Relaxed structures: MgZn3O4

One point defect at a time was put into MgZn3O4: O vacancy (next to 2 Mg and 4 Zn); Mg-on-Zn antisite. The perfect cell has 32 atoms. Its lattice was held, and the atoms relaxed.

A neutral O vacancy (next to 2 Mg and 4 Zn) in MgZn3O4 (Pm-3m), 32-atom cell, relaxed in PBE (GPAW):
{"group": "I4/mmm", "cell": {"a": 8.62, "c": 8.62}, "sites": [["Mg", "4d", 0, 0.5, 0.25], ["Mg", "4e", 0, 0, 0.2622], ["O", "2b", 0, 0, 0.5], ["O", "4c", 0, 0.5, 0], ["O", "8h", 0.2484, 0.2484, 0.5], ["O", "16n", 0, 0.2483, 0.2487], ["Zn", "8f", 0.25, 0.25, 0.25], ["Zn", "8i", 0, 0.2352, 0], ["Zn", "8j", 0, 0.2549, 0.5]]}

A neutral Mg-on-Zn antisite in MgZn3O4 (Pm-3m), 32-atom cell, relaxed in PBE (GPAW):
{"group": "I4/mmm", "cell": {"a": 8.62, "c": 8.62}, "sites": [["Mg", "2a", 0, 0, 0], ["Mg", "8h", 0.2496, 0.2496, 0.5], ["O", "4d", 0, 0.5, 0.25], ["O", "4e", 0, 0, 0.2478], ["O", "8f", 0.25, 0.25, 0.25], ["O", "8i", 0, 0.2471, 0], ["O", "8j", 0, 0.2501, 0.5], ["Zn", "2b", 0, 0, 0.5], ["Zn", "4c", 0, 0.5, 0], ["Zn", "16n", 0, 0.2499, 0.2496]]}
